Monoclinic NbCr3C2N2 from first principles

This crystal was derived from HfMo3C2N2 (C2/m; itself made from MoN by substitution) by replacing Mo by Cr, then replacing Hf by Nb.

The geometry is from r2SCAN (our DFT code, 500 eV cutoff) under symmetry constraints. Values from the hybrid HSE06 (our DFT code), PBEsol (our DFT code) and the machine-learned potential PET-OMat-S follow a separate relaxation.

Computing times, on virtual CPUs of a shared Intel Xeon server
Method | k-points | One run
r2SCAN (our DFT code) | 13×8×13 | 2.5 min on 2 CPUs
r2SCAN (VASP) | 13×8×13 | not given
PBEsol (our DFT code) | 13×8×13 | 1.8 min on 2 CPUs
rMS-RPBEl (VASP) | 13×8×13 | not given
r2SCAN+rVV10 (our DFT code) | 13×8×13 | 3.1 min on 1 CPU
HSE06 (our DFT code) | 11×7×11 | 1.7 min on 8 CPUs
PET-OMat-S | n/a | under 1 s on 1 CPU
PBEsol+DMFT (w2dynamics) | 12×8×12 | not given
One run is the wall time to compute the 8-atom cell from scratch, at fixed geometry with those k-points, plus any analysis of its bands, orbitals and charges, which differs between methods. DMFT's k-points and times are for primitive cells, which can have fewer atoms, and one run covers its bands and all the iterations of its loop.

The properties listed below are for a state with no moment on Cr. The formation energy's elemental references include diamond-cubic C. HSE06 tends to make a metal's bands too wide and its moments too large, so a GGA is often nearer to measurement. The density of states is a broadened average over interpolated bands, and can be 20% or more from the value at the Fermi level itself.

The crystal is monoclinic (C2/m). Its primitive cell in extended XYZ format, in Å:
8
Lattice="0 -2.7963 0 1.945 0 -4.4203 3.8968 1.3982 4.3068" pbc="T T T"
C 1.935 0 -0.99
C 3.907 -1.398 0.876
N 2.939 0 2.977
N 2.903 -1.398 -3.091
Cr 3.358 -1.398 -1.099
Cr 2.484 0 0.986
Cr 0.973 -1.398 -2.21
Nb 0 0 0

At 0 K, PET-OMat-S finds no imaginary vibration in a supercell of 32 atoms.

Formation energy (eV/atom): r2SCAN gives −0.304, HSE06 gives 0.078, PBEsol gives −0.437, PET-OMat-S gives −0.293
Volume per atom (Å³): r2SCAN gives 8.95, HSE06 gives 8.74, PBEsol gives 8.77, PET-OMat-S gives 9.17
Bulk modulus (GPa): PET-OMat-S gives 266
Density of states at E_F (states/eV per atom): r2SCAN gives 0.34, HSE06 gives 0.24, PBEsol gives 0.33

It has no band gap in r2SCAN, and the states at the Fermi level are mainly Cr d. It has none in HSE06 either. Dynamical mean-field theory (PBEsol+DMFT in w2dynamics; U = 5.7 eV and J = 0.7 eV on Cr d; U = 3.1 eV and J = 0.48 eV on Nb d; a static U of 6 eV on N p) describes the paramagnet at 600 K. Such results depend on U and J, and some true Mott insulators stay metals. The paramagnet is a Fermi liquid. It has a mass enhancement of 1.3 and no large unscreened d moment.